Relaxed structures: PdTeSe

In PdTeSe, every Pd atom was replaced by Ti, Mo, Hf or Pt. Each began in the structure of PdTeSe, and the atoms and the lattice relaxed within its symmetry.

PdTeSe (P3m1), relaxed in rev-vdW-DF2 (VASP):
{"group": "P3m1", "cell": {"a": 3.931, "c": 4.967}, "sites": [["Pd", "1c", "2/3", "1/3", 0.01], ["Se", "1b", "1/3", "2/3", 0.2659], ["Te", "1a", 0, 0, 0.7241]]}

PdTeSe (P3m1), relaxed in optB88-vdW (CP2K):
{"group": "P3m1", "cell": {"a": 3.981, "c": 5.143}, "sites": [["Pd", "1c", "2/3", "1/3", 0.0118], ["Se", "1b", "1/3", "2/3", 0.2608], ["Te", "1a", 0, 0, 0.7275]]}

TiTeSe (P3m1), relaxed in rev-vdW-DF2 (VASP):
{"group": "P3m1", "cell": {"a": 3.625, "c": 6.368}, "sites": [["Se", "1b", "1/3", "2/3", 0.2469], ["Te", "1a", 0, 0, 0.7316], ["Ti", "1c", "2/3", "1/3", 0.0215]]}

TiTeSe (P3m1), relaxed in optB88-vdW (CP2K):
{"group": "P3m1", "cell": {"a": 3.698, "c": 6.507}, "sites": [["Se", "1b", "1/3", "2/3", 0.2388], ["Te", "1a", 0, 0, 0.7393], ["Ti", "1c", "2/3", "1/3", 0.0219]]}

MoTeSe (P3m1), unstable to distortion according to a learned potential, relaxed in optB88-vdW (CP2K):
{"group": "P3m1", "cell": {"a": 3.483, "c": 6.9}, "sites": [["Mo", "1c", "2/3", "1/3", 0.0162], ["Se", "1b", "1/3", "2/3", 0.2495], ["Te", "1a", 0, 0, 0.7343]]}

HfTeSe (P3m1), relaxed in rev-vdW-DF2 (VASP):
{"group": "P3m1", "cell": {"a": 3.826, "c": 6.482}, "sites": [["Hf", "1c", "2/3", "1/3", 0.0189], ["Se", "1b", "1/3", "2/3", 0.2498], ["Te", "1a", 0, 0, 0.7313]]}

PtTeSe (P3m1), relaxed in optB88-vdW (CP2K):
{"group": "P3m1", "cell": {"a": 3.967, "c": 5.322}, "sites": [["Pt", "1c", "2/3", "1/3", 0.0098], ["Se", "1b", "1/3", "2/3", 0.2506], ["Te", "1a", 0, 0, 0.7396]]}

TiTeSe (P3m1), held on the lattice of PdTeSe, relaxed in rev-vdW-DF2 (VASP):
{"group": "P3m1", "cell": {"a": 3.931, "c": 4.968}, "sites": [["Se", "1b", "1/3", "2/3", 0.2566], ["Te", "1a", 0, 0, 0.7137], ["Ti", "1c", "2/3", "1/3", 0.0296]]}

TiTeSe (P3m1), held on the lattice of PdTeSe, relaxed in optB88-vdW (CP2K):
{"group": "P3m1", "cell": {"a": 3.981, "c": 5.143}, "sites": [["Se", "1b", "1/3", "2/3", 0.2531], ["Te", "1a", 0, 0, 0.7184], ["Ti", "1c", "2/3", "1/3", 0.0284]]}
